Relaxed structures: CuO

A uniaxial stress strained CuO along [100]. Positive strain is tensile. The atoms and the rest of the lattice relaxed, so that the only stress is the imposed one.

CuO (P42/mmc), -0.8% uniaxial strain along [100], relaxed in r2SCAN (our DFT code):
{"group": "Pmmm", "cell": {"a": 2.872, "b": 2.9, "c": 5.134}, "sites": [["Cu", "1d", 0.5, 0, 0.5], ["Cu", "1e", 0, 0.5, 0], ["O", "2q", 0, 0, 0.2495]]}

CuO (P42/mmc), -0.8% uniaxial strain along [100], relaxed in PBEsol (VASP):
{"group": "Pmmm", "cell": {"a": 2.875, "b": 2.903, "c": 5.113}, "sites": [["Cu", "1d", 0.5, 0, 0.5], ["Cu", "1e", 0, 0.5, 0], ["O", "2q", 0, 0, 0.2494]]}

CuO (P42/mmc), -0.8% uniaxial strain along [100], relaxed in LDA (our DFT code):
{"group": "Pmmm", "cell": {"a": 2.831, "b": 2.859, "c": 5.055}, "sites": [["Cu", "1d", 0.5, 0, 0.5], ["Cu", "1e", 0, 0.5, 0], ["O", "2q", 0, 0, 0.2494]]}

CuO (P42/mmc), -0.8% uniaxial strain along [100], relaxed in TM (VASP):
{"group": "Pmmm", "cell": {"a": 2.873, "b": 2.9, "c": 5.188}, "sites": [["Cu", "1d", 0.5, 0, 0.5], ["Cu", "1e", 0, 0.5, 0], ["O", "2q", 0, 0, 0.2494]]}

CuO (P42/mmc), -0.8% uniaxial strain along [100], relaxed in HSE06 (our DFT code):
{"group": "Pmmm", "cell": {"a": 2.892, "b": 2.927, "c": 5.124}, "sites": [["Cu", "1d", 0.5, 0, 0.5], ["Cu", "1e", 0, 0.5, 0], ["O", "2q", 0, 0, 0.2504]]}

CuO (P42/mmc), -0.8% uniaxial strain along [100], relaxed in WC (SIESTA):
{"group": "Pmmm", "cell": {"a": 2.875, "b": 2.903, "c": 5.145}, "sites": [["Cu", "1d", 0.5, 0, 0.5], ["Cu", "1e", 0, 0.5, 0], ["O", "2q", 0, 0, 0.2493]]}

CuO (P42/mmc), -1.6% uniaxial strain along [100], relaxed in r2SCAN (our DFT code):
{"group": "Pmmm", "cell": {"a": 2.849, "b": 2.906, "c": 5.146}, "sites": [["Cu", "1d", 0.5, 0, 0.5], ["Cu", "1e", 0, 0.5, 0], ["O", "2q", 0, 0, 0.249]]}

CuO (P42/mmc), -1.6% uniaxial strain along [100], relaxed in PBEsol (VASP):
{"group": "Pmmm", "cell": {"a": 2.852, "b": 2.908, "c": 5.126}, "sites": [["Cu", "1d", 0.5, 0, 0.5], ["Cu", "1e", 0, 0.5, 0], ["O", "2q", 0, 0, 0.2488]]}

CuO (P42/mmc), -1.6% uniaxial strain along [100], relaxed in LDA (our DFT code):
{"group": "Pmmm", "cell": {"a": 2.808, "b": 2.863, "c": 5.068}, "sites": [["Cu", "1d", 0.5, 0, 0.5], ["Cu", "1e", 0, 0.5, 0], ["O", "2q", 0, 0, 0.2487]]}

CuO (P42/mmc), -1.6% uniaxial strain along [100], relaxed in TM (VASP):
{"group": "Pmmm", "cell": {"a": 2.85, "b": 2.904, "c": 5.2}, "sites": [["Cu", "1d", 0.5, 0, 0.5], ["Cu", "1e", 0, 0.5, 0], ["O", "2q", 0, 0, 0.2488]]}

CuO (P42/mmc), -1.6% uniaxial strain along [100], relaxed in HSE06 (our DFT code):
{"group": "Pmmm", "cell": {"a": 2.869, "b": 2.938, "c": 5.132}, "sites": [["Cu", "1d", 0.5, 0, 0.5], ["Cu", "1e", 0, 0.5, 0], ["O", "2q", 0, 0, 0.2508]]}

CuO (P42/mmc), -1.6% uniaxial strain along [100], relaxed in WC (SIESTA):
{"group": "Pmmm", "cell": {"a": 2.852, "b": 2.907, "c": 5.158}, "sites": [["Cu", "1d", 0.5, 0, 0.5], ["Cu", "1e", 0, 0.5, 0], ["O", "2q", 0, 0, 0.2486]]}

CuO (P42/mmc), -2.4% uniaxial strain along [100], relaxed in r2SCAN (our DFT code):
{"group": "Pmmm", "cell": {"a": 2.826, "b": 2.911, "c": 5.158}, "sites": [["Cu", "1d", 0.5, 0, 0.5], ["Cu", "1e", 0, 0.5, 0], ["O", "2q", 0, 0, 0.2486]]}

CuO (P42/mmc), -2.4% uniaxial strain along [100], relaxed in PBEsol (VASP):
{"group": "Pmmm", "cell": {"a": 2.829, "b": 2.912, "c": 5.139}, "sites": [["Cu", "1d", 0.5, 0, 0.5], ["Cu", "1e", 0, 0.5, 0], ["O", "2q", 0, 0, 0.2481]]}

CuO (P42/mmc), -2.4% uniaxial strain along [100], relaxed in LDA (our DFT code):
{"group": "Pmmm", "cell": {"a": 2.785, "b": 2.868, "c": 5.082}, "sites": [["Cu", "1d", 0.5, 0, 0.5], ["Cu", "1e", 0, 0.5, 0], ["O", "2q", 0, 0, 0.2481]]}

CuO (P42/mmc), -2.4% uniaxial strain along [100], relaxed in TM (VASP):
{"group": "Pmmm", "cell": {"a": 2.827, "b": 2.909, "c": 5.214}, "sites": [["Cu", "1d", 0.5, 0, 0.5], ["Cu", "1e", 0, 0.5, 0], ["O", "2q", 0, 0, 0.2481]]}

CuO (P42/mmc), -2.4% uniaxial strain along [100], relaxed in HSE06 (our DFT code):
{"group": "Pmmm", "cell": {"a": 2.846, "b": 2.95, "c": 5.14}, "sites": [["Cu", "1d", 0.5, 0, 0.5], ["Cu", "1e", 0, 0.5, 0], ["O", "2q", 0, 0, 0.2511]]}

CuO (P42/mmc), -2.4% uniaxial strain along [100], relaxed in WC (SIESTA):
{"group": "Pmmm", "cell": {"a": 2.829, "b": 2.912, "c": 5.171}, "sites": [["Cu", "1d", 0.5, 0, 0.5], ["Cu", "1e", 0, 0.5, 0], ["O", "2q", 0, 0, 0.248]]}

CuO (P42/mmc), -2.4% uniaxial strain along [100], other dimensions held, relaxed in r2SCAN (our DFT code):
{"group": "Pmmm", "cell": {"a": 2.826, "b": 2.895, "c": 5.122}, "sites": [["Cu", "1d", 0.5, 0, 0.5], ["Cu", "1e", 0, 0.5, 0], ["O", "2q", 0, 0, 0.2487]]}

CuO (P42/mmc), -2.4% uniaxial strain along [100], other dimensions held, relaxed in PBEsol (VASP):
{"group": "Pmmm", "cell": {"a": 2.829, "b": 2.898, "c": 5.101}, "sites": [["Cu", "1d", 0.5, 0, 0.5], ["Cu", "1e", 0, 0.5, 0], ["O", "2q", 0, 0, 0.2484]]}

CuO (P42/mmc), -2.4% uniaxial strain along [100], other dimensions held, relaxed in LDA (our DFT code):
{"group": "Pmmm", "cell": {"a": 2.785, "b": 2.854, "c": 5.042}, "sites": [["Cu", "1d", 0.5, 0, 0.5], ["Cu", "1e", 0, 0.5, 0], ["O", "2q", 0, 0, 0.2483]]}

CuO (P42/mmc), -2.4% uniaxial strain along [100], other dimensions held, relaxed in TM (VASP):
{"group": "Pmmm", "cell": {"a": 2.827, "b": 2.897, "c": 5.168}, "sites": [["Cu", "1d", 0.5, 0, 0.5], ["Cu", "1e", 0, 0.5, 0], ["O", "2q", 0, 0, 0.2483]]}

CuO (P42/mmc), -2.4% uniaxial strain along [100], other dimensions held, relaxed in HSE06 (our DFT code):
{"group": "Pmmm", "cell": {"a": 2.846, "b": 2.916, "c": 5.117}, "sites": [["Cu", "1d", 0.5, 0, 0.5], ["Cu", "1e", 0, 0.5, 0], ["O", "2q", 0, 0, 0.2506]]}

CuO (P42/mmc), -2.4% uniaxial strain along [100], other dimensions held, relaxed in WC (SIESTA):
{"group": "Pmmm", "cell": {"a": 2.829, "b": 2.898, "c": 5.132}, "sites": [["Cu", "1d", 0.5, 0, 0.5], ["Cu", "1e", 0, 0.5, 0], ["O", "2q", 0, 0, 0.2482]]}
